Relaxed structures: MnPtPd2Ni4

In MnPtPd2Ni4, one Pt atom in 4 was replaced by Ag or Ir. All runs used one cell of 32 atoms, in which the atoms and the lattice relaxed.

Ag substituting for Pt in MnPtPd2Ni4 (P4mm), 1 in 4, spin-polarized, relaxed in r2SCAN:
{"group": "I4mm", "cell": {"a": 7.47, "c": 14.698}, "sites": [["Ag", "2a", 0, 0, 0.009], ["Mn", "2a", 0, 0, 0.2392], ["Mn", "2a", 0, 0, 0.7417], ["Mn", "4b", 0, 0.5, 0.2436], ["Ni", "8c", 0.2464, 0.2464, 0.509], ["Ni", "8c", 0.2494, 0.2494, 0.2422], ["Ni", "8d", 0, 0.2527, 0.6274], ["Ni", "8d", 0, 0.2573, 0.1279], ["Pd", "8d", 0, 0.2488, 0.3715], ["Pd", "8d", 0, 0.251, 0.8709], ["Pt", "2a", 0, 0, 0.5112], ["Pt", "4b", 0, 0.5, 0.0083]]}

Ag substituting for Pt in MnPtPd2Ni4 (P4mm), 1 in 4, spin-polarized, relaxed in PBEsol:
{"group": "I4mm", "cell": {"a": 7.398, "c": 14.516}, "sites": [["Ag", "2a", 0, 0, 0.008], ["Mn", "2a", 0, 0, 0.2406], ["Mn", "2a", 0, 0, 0.7418], ["Mn", "4b", 0, 0.5, 0.2422], ["Ni", "8c", 0.247, 0.247, 0.5089], ["Ni", "8c", 0.2495, 0.2495, 0.2419], ["Ni", "8d", 0, 0.251, 0.6288], ["Ni", "8d", 0, 0.2537, 0.1291], ["Pd", "8d", 0, 0.2495, 0.3708], ["Pd", "8d", 0, 0.251, 0.87], ["Pt", "2a", 0, 0, 0.51], ["Pt", "4b", 0, 0.5, 0.0088]]}

Ir substituting for Pt in MnPtPd2Ni4 (P4mm), 1 in 4, spin-polarized, relaxed in r2SCAN:
{"group": "I4mm", "cell": {"a": 7.457, "c": 14.685}, "sites": [["Ir", "2a", 0, 0, 0.0086], ["Mn", "2a", 0, 0, 0.244], ["Mn", "2a", 0, 0, 0.7439], ["Mn", "4b", 0, 0.5, 0.2405], ["Ni", "8c", 0.2483, 0.2483, 0.0087], ["Ni", "8c", 0.2498, 0.2498, 0.2423], ["Ni", "8d", 0, 0.2435, 0.1259], ["Ni", "8d", 0, 0.2462, 0.6266], ["Pd", "8d", 0, 0.2499, 0.8727], ["Pd", "8d", 0, 0.2513, 0.3716], ["Pt", "2a", 0, 0, 0.5081], ["Pt", "4b", 0, 0.5, 0.0117]]}

Ir substituting for Pt in MnPtPd2Ni4 (P4mm), 1 in 4, spin-polarized, relaxed in PBEsol:
{"group": "I4mm", "cell": {"a": 7.378, "c": 14.505}, "sites": [["Ir", "2a", 0, 0, 0.009], ["Mn", "2a", 0, 0, 0.2425], ["Mn", "2a", 0, 0, 0.7421], ["Mn", "4b", 0, 0.5, 0.241], ["Ni", "8c", 0.2481, 0.2481, 0.0088], ["Ni", "8c", 0.2499, 0.2499, 0.742], ["Ni", "8d", 0, 0.2452, 0.1275], ["Ni", "8d", 0, 0.2492, 0.6286], ["Pd", "8d", 0, 0.2492, 0.8716], ["Pd", "8d", 0, 0.2506, 0.3705], ["Pt", "2a", 0, 0, 0.5087], ["Pt", "4b", 0, 0.5, 0.01]]}
